Monoclinic KPN5O2 from first principles

This crystal was built from KCN5O2 (P21/c) by replacing C by P.

Structure relaxed by PBEsol in our DFT code.

Computing times, on virtual CPUs of a shared AMD EPYC server
Method | k-points | One run
PBEsol (our DFT code) | 7×3×4 | 2 min on 2 CPUs
r2SCAN (VASP) | 7×3×4 | not given
HSE06 (our DFT code) | 3×1×2 | 57 s on 2 CPUs
HSE12 (our DFT code) | 3×1×2 | 68 s on 2 CPUs
One run is the wall time to compute the 36-atom cell from scratch, at fixed geometry with those k-points, plus any analysis of its bands, orbitals and charges, which differs between methods.

An atom moved by 1.4 Å as the cell relaxed, so its bonds may not be those that it was built with. The cell's proportions changed by 37% as it relaxed. The formation energy's elemental references include orthorhombic P.

data_KPN5O2
_symmetry_space_group_name_H-M 'P21/c'
_symmetry_Int_Tables_number 14
_cell_length_a 5.11
_cell_length_b 13.95
_cell_length_c 8.314
_cell_angle_alpha 90
_cell_angle_beta 103.51
_cell_angle_gamma 90
loop_
_atom_site_label
_atom_site_fract_x
_atom_site_fract_y
_atom_site_fract_z
P1 0.0029 0.8383 0.1151
N1 0.3121 0.3778 0.3739
N2 0.429 0.3127 0.303
N3 0.2803 0.232 0.2581
N4 0.0446 0.2328 0.2925
N5 0.1767 0.9143 0.3227
O1 0.2045 0.0005 0.2998
O2 0.7829 0.3756 0.0431
K1 0.6515 0.0901 0.2041

K has 4 N at 2.80 to 3.05 and 3 O at 2.78 to 3.02 Å; P has 3 N at 1.70 to 2.04 Å.

At 0 K, PBEsol finds no imaginary vibration at the zone centre.

Property | PBEsol
Formation energy (eV/atom) | −0.108
Volume per atom (Å³) | 16.01
Bulk modulus (GPa) | 12
Shear modulus (GPa) | 5
Debye temperature from elasticity (K) | 212
Highest TO phonon at Γ (cm⁻¹) | 1541

It has no band gap in PBEsol. Local-orbital PBEsol in the program SIESTA disagrees on the formation energy, giving −0.276 eV/atom. The machine-learned potential MACE-MPA-0 has no result, as it relaxes the crystal to another structure.